Crystal record: Ge5S2Te3 (Cm)

The starting structure is that of GeTe (R3m), with 2/5 of the Te replaced by S in one ordered arrangement.

PBEsol: plane-wave DFT (GPAW), gave the structure
HSE06@PBE: hybrid DFT (GPAW), at the PBEsol geometry
PET-MAD-S 1.6: machine-learned potential, relaxed for itself

Computing times, on virtual CPUs of a shared server
Method | k-points | One run
PBEsol (GPAW) | 7×7×2 | 2.1 min on 2 CPUs
HSE06@PBE (GPAW) | 4×4×1 | 56 s on 2 CPUs
PET-MAD-S 1.6 | n/a | under 1 s on 1 CPU
One run is the wall time to compute the 10-atom cell from scratch, at fixed geometry with those k-points, plus any analysis of its bands, orbitals and charges, which differs between methods.

Spin-orbit coupling is left out of the properties listed below, though the crystal holds Te. The formation energy's elemental references include the S8 molecule.

Monoclinic, Cm (No. 8), with a = 7.165 Å, b = 4.016 Å, c = 16.331 Å, β = 97.4°
S 2a (0.341, 0, 0.9006), 2a (0.543, 0, 0.5082)
Ge 2a (0.991, 0, 0.9835), 2a (0.595, 0, 0.8094), 2a (0.193, 0, 0.5916), 2a (0.799, 0, 0.4176), 2a (0.399, 0, 0.2003)
Te 2a (0.928, 0, 0.7033), 2a (0.131, 0, 0.3116), 2a (0.726, 0, 0.0950)

Property | Method and value
Band gap (eV) | PBEsol gives 0.41, HSE06@PBE gives 0.72
Formation energy (eV/atom) | PBEsol gives −0.162, PET-MAD-S 1.6 gives −0.078
Volume per atom (Å³) | PBEsol gives 23.30, PET-MAD-S 1.6 gives 25.51
Bulk modulus (GPa) | PET-MAD-S 1.6 gives 29
Harmonic-mean electron mass (m_e) | PBEsol gives 0.170
Harmonic-mean hole mass (m_e) | PBEsol gives 0.07

In PBEsol the gap is direct; the valence edge is mainly Ge s and Te p; the conduction edge is mainly Ge p and Te s.

At 0 K, PET-MAD-S 1.6 finds no imaginary vibration in a supercell of 40 atoms.